Relaxed structures: PtCu2

Films of PtCu2 with (10-10) faces were cut to different thicknesses. Each has the bulk's composition, and bare surfaces. Indices refer to the conventional cell of the ordered crystal (P-3m1). On the cubic axes of the simpler crystal in which Cu and Pt aren't told apart, (10-10) is of the type {211}. The in-plane lattice was held at the bulk's, and all atoms relaxed.

PtCu2 (P-3m1), relaxed in r2SCAN:
{"group": "P-3m1", "cell": {"a": 2.684, "c": 12.535}, "sites": [["Cu", "1a", 0, 0, 0], ["Cu", "1b", 0, 0, 0.5], ["Cu", "2d", "1/3", "2/3", 0.6567], ["Pt", "2d", "1/3", "2/3", 0.1713]]}

PtCu2 (P-3m1), relaxed in PBEsol:
{"group": "P-3m1", "cell": {"a": 2.669, "c": 12.491}, "sites": [["Cu", "1a", 0, 0, 0], ["Cu", "1b", 0, 0, 0.5], ["Cu", "2d", "1/3", "2/3", 0.6569], ["Pt", "2d", "1/3", "2/3", 0.1712]]}

PtCu2 (P-3m1), relaxed in r2SCAN+D3(BJ)-ATM+SOC:
{"group": "P-3m1", "cell": {"a": 2.675, "c": 12.519}, "sites": [["Cu", "1a", 0, 0, 0], ["Cu", "1b", 0, 0, 0.5], ["Cu", "2d", "1/3", "2/3", 0.6565], ["Pt", "2d", "1/3", "2/3", 0.1713]]}

The (10-10) surface of PtCu2 (P-3m1), 4.6 Å film, relaxed in r2SCAN:
12
Lattice="2.6838 0 0 0 12.5343 0 0 0 16.8409" pbc="T T F"
Pt 0 1.692 6.219
Cu 1.342 12.291 7.199
Cu 0 4 7.31
Cu 1.342 6.05 7.403
Cu 0 8.09 7.462
Pt 0 10.445 8.305
Pt 1.342 2.089 8.536
Cu 1.342 4.445 9.379
Cu 0 6.484 9.438
Cu 1.342 8.534 9.531
Cu 0 0.243 9.642
Pt 1.342 10.843 10.622

The (10-10) surface of PtCu2 (P-3m1), 4.6 Å film, relaxed in PBEsol:
12
Lattice="2.669 0 0 0 12.4912 0 0 0 16.8409" pbc="T T F"
Pt 0 1.677 6.233
Cu 1.334 12.253 7.235
Cu 0 3.984 7.298
Cu 1.334 6.025 7.401
Cu 0 8.055 7.474
Pt 0 10.396 8.308
Pt 1.334 2.096 8.532
Cu 1.334 4.436 9.367
Cu 0 6.466 9.44
Cu 1.334 8.507 9.543
Cu 0 0.238 9.606
Pt 1.334 10.814 10.608

The (10-10) surface of PtCu2 (P-3m1), 4.6 Å film, relaxed in r2SCAN+D3(BJ)-ATM+SOC:
12
Lattice="2.6745 0 0 0 12.519 0 0 0 16.8409" pbc="T T F"
Pt 0 1.693 6.237
Cu 1.337 12.276 7.208
Cu 0 4.002 7.316
Cu 1.337 6.044 7.403
Cu 0 8.076 7.456
Pt 0 10.423 8.296
Pt 1.337 2.096 8.545
Cu 1.337 4.443 9.385
Cu 0 6.475 9.438
Cu 1.337 8.517 9.524
Cu 0 0.243 9.633
Pt 1.337 10.826 10.604

The (10-10) surface of PtCu2 (P-3m1), 6.9 Å film, relaxed in r2SCAN:
18
Lattice="2.6838 0 0 0 12.5343 0 0 0 19.1455" pbc="T T F"
Pt 0 2.021 6.492
Cu 0 8.141 6.866
Cu 1.342 12.465 7.202
Cu 1.342 6.189 7.482
Pt 0 10.407 7.946
Cu 0 4.199 7.99
Pt 1.342 2.088 8.818
Cu 1.342 8.286 8.935
Cu 0 0 9.573
Cu 0 6.267 9.573
Cu 1.342 4.248 10.211
Pt 1.342 10.446 10.328
Pt 0 2.127 11.2
Cu 0 8.336 11.155
Cu 1.342 6.345 11.664
Cu 1.342 0.069 11.943
Cu 0 4.393 12.279
Pt 0 10.513 12.653

The (10-10) surface of PtCu2 (P-3m1), 6.9 Å film, relaxed in PBEsol:
18
Lattice="2.669 0 0 0 12.4912 0 0 0 19.1455" pbc="T T F"
Pt 0 2.022 6.522
Cu 0 8.118 6.857
Cu 1.334 12.432 7.235
Cu 1.334 6.171 7.482
Pt 0 10.369 7.945
Cu 0 4.188 8.007
Pt 1.334 2.086 8.834
Cu 1.334 8.256 8.923
Cu 0 0 9.573
Cu 0 6.246 9.573
Cu 1.334 4.235 10.222
Pt 1.334 10.405 10.311
Cu 0 8.303 11.139
Pt 0 2.122 11.2
Cu 1.334 6.32 11.663
Cu 1.334 0.06 11.911
Cu 0 4.373 12.289
Pt 0 10.469 12.623

The (10-10) surface of PtCu2 (P-3m1), 6.9 Å film, relaxed in r2SCAN+D3(BJ)-ATM+SOC:
18
Lattice="2.6745 0 0 0 12.519 0 0 0 19.1455" pbc="T T F"
Pt 0 2.025 6.503
Cu 0 8.131 6.866
Cu 1.337 12.455 7.217
Cu 1.337 6.18 7.486
Pt 0 10.395 7.939
Cu 0 4.195 8.004
Pt 1.337 2.086 8.825
Cu 1.337 8.276 8.93
Cu 0 0 9.573
Cu 0 6.26 9.573
Cu 1.337 4.243 10.215
Pt 1.337 10.433 10.32
Cu 0 8.324 11.141
Pt 0 2.124 11.206
Cu 1.337 6.339 11.66
Cu 1.337 0.064 11.929
Cu 0 4.388 12.279
Pt 0 10.494 12.643

The (10-10) surface of PtCu2 (P-3m1), 9.2 Å film, relaxed in r2SCAN:
24
Lattice="2.6838 0 0 0 12.5343 0 0 0 21.45" pbc="T T F"
Pt 0 2.016 6.497
Cu 0 8.12 6.865
Cu 1.342 12.456 7.199
Cu 1.342 6.186 7.525
Pt 0 10.388 7.934
Cu 0 4.212 8.044
Pt 1.342 2.105 8.797
Cu 1.342 8.265 8.934
Cu 0 12.521 9.528
Cu 0 6.243 9.644
Cu 1.342 4.26 10.308
Pt 1.342 10.434 10.316
Pt 0 2.1 11.134
Cu 0 8.275 11.142
Cu 1.342 6.291 11.806
Cu 1.342 0.013 11.922
Cu 0 4.269 12.516
Pt 0 10.429 12.653
Cu 1.342 8.323 13.406
Pt 1.342 2.146 13.516
Cu 0 6.348 13.925
Cu 0 0.078 14.251
Cu 1.342 4.415 14.585
Pt 1.342 10.518 14.953

The (10-10) surface of PtCu2 (P-3m1), 9.2 Å film, relaxed in PBEsol:
24
Lattice="2.669 0 0 0 12.4912 0 0 0 21.45" pbc="T T F"
Pt 0 2.016 6.525
Cu 0 8.1 6.868
Cu 1.334 12.423 7.233
Cu 1.334 6.168 7.53
Pt 0 10.355 7.944
Cu 0 4.198 8.057
Pt 1.334 2.102 8.815
Cu 1.334 8.237 8.934
Cu 0 12.481 9.542
Cu 0 6.222 9.647
Cu 1.334 4.244 10.316
Pt 1.334 10.395 10.309
Pt 0 2.096 11.141
Cu 0 8.247 11.134
Cu 1.334 6.27 11.803
Cu 1.334 0.011 11.908
Cu 0 4.254 12.516
Pt 0 10.389 12.635
Cu 1.334 8.293 13.393
Pt 1.334 2.136 13.506
Cu 0 6.324 13.92
Cu 0 0.068 14.217
Cu 1.334 4.392 14.582
Pt 1.334 10.476 14.925

The (10-10) surface of PtCu2 (P-3m1), 9.2 Å film, relaxed in r2SCAN+D3(BJ)-ATM+SOC:
24
Lattice="2.6745 0 0 0 12.519 0 0 0 21.45" pbc="T T F"
Pt 0 2.01 6.502
Cu 0 8.11 6.874
Cu 1.337 12.438 7.207
Cu 1.337 6.176 7.535
Pt 0 10.375 7.939
Cu 0 4.205 8.052
Pt 1.337 2.1 8.8
Cu 1.337 8.254 8.942
Cu 0 12.505 9.538
Cu 0 6.235 9.65
Cu 1.337 4.254 10.308
Pt 1.337 10.419 10.315
Pt 0 2.1 11.135
Cu 0 8.265 11.142
Cu 1.337 6.284 11.8
Cu 1.337 0.014 11.912
Cu 0 4.265 12.508
Pt 0 10.419 12.65
Cu 1.337 8.315 13.398
Pt 1.337 2.144 13.511
Cu 0 6.343 13.915
Cu 0 0.081 14.243
Cu 1.337 4.409 14.576
Pt 1.337 10.509 14.948
